Trigonal Cd5MgSSe5 from first principles

Cd5MgSSe5 was derived from Cd5ZnSSe5 (P3m1; itself made from CdSe by substitution) by replacing Zn by Mg.

Structure relaxed by r2SCAN in the program VASP. Also run on that structure: the hybrid HSE06 (VASP). Relaxed separately: PBEsol (VASP).

Computing times, on virtual CPUs of a shared AMD EPYC server
Method | k-points | One run
r2SCAN (VASP) | 8×8×1 | not given
PBEsol (VASP) | 8×8×1 | not given
GLLB-SC (GPAW) | 8×8×1 | 1.8 min on 2 CPUs
HLE17 (VASP) | 8×8×1 | not given
HSE06 (VASP) | 4×4×1 | not given
PBE0 (VASP) | 4×4×1 | not given
One run is the wall time to compute the 12-atom cell from scratch, at fixed geometry with those k-points, plus any analysis of its bands, orbitals and charges, which differs between methods.

The formation energy's elemental references include the S8 molecule. Optical values are for the mean permittivity over polarisations, from direct transitions, broadened by 0.1 eV or more, and lack excitons, local fields and phonons. They have a k-mesh of their own (12×12×2), which can leave them a few per cent off. For HSE06 they come from the transitions of r2SCAN, all moved by the difference between the direct gaps, which can jump by a few tenths of an eV where that gap changes its k-point or its bands. The onset of absorption is not the band gap. In tests on known crystals, it was typically 23% too low in PBEsol and 8% too low in r2SCAN, but 9% too high with the hybrid HSE06. In tests on transparent crystals, the index at 589 nm was typically 11% too high in PBEsol and 6% too high in r2SCAN, and 3 or 4% off with the hybrid HSE06.

Property | r2SCAN | HSE06 | PBEsol
Band gap (eV) | 1.28 | 1.76 | 0.73
Formation energy (eV/atom) | −0.884 | n/a | −0.686
Volume per atom (Å³) | 27.86 | n/a | 27.29
Onset of strong absorption (10 per μm), in eV | 3.02 | 3.31 | 2.55
Reflectance at 589 nm (%) | 20.0 | 19.7 | 23.1

In r2SCAN the gap is direct; the valence edge is mainly Se p; the conduction edge is mainly Cd s and Se s. PBE0 typically makes a semiconductor's gap 0.5 eV too wide. The hybrid PBE0 in the program VASP disagrees on the band gap, giving 2.41 eV.

At 0 K, the machine-learned potential PET-MAD-S 1.6 finds no imaginary vibration in a supercell of 48 atoms.

The crystal is trigonal, P3m1 (No. 156), with a = 4.287 Å, c = 20.999 Å. Its sites are S 1b (1/3, 2/3, 0.9645); Mg 1a (0, 0, 0.9933); Se 1b (1/3, 2/3, 0.2868), 1a (0, 0, 0.1160), 1b (1/3, 2/3, 0.6281), 1a (0, 0, 0.4575), 1a (0, 0, 0.7986); Cd 1b (1/3, 2/3, 0.1601), 1a (0, 0, 0.3307), 1b (1/3, 2/3, 0.5013), 1a (0, 0, 0.6719), 1b (1/3, 2/3, 0.8430).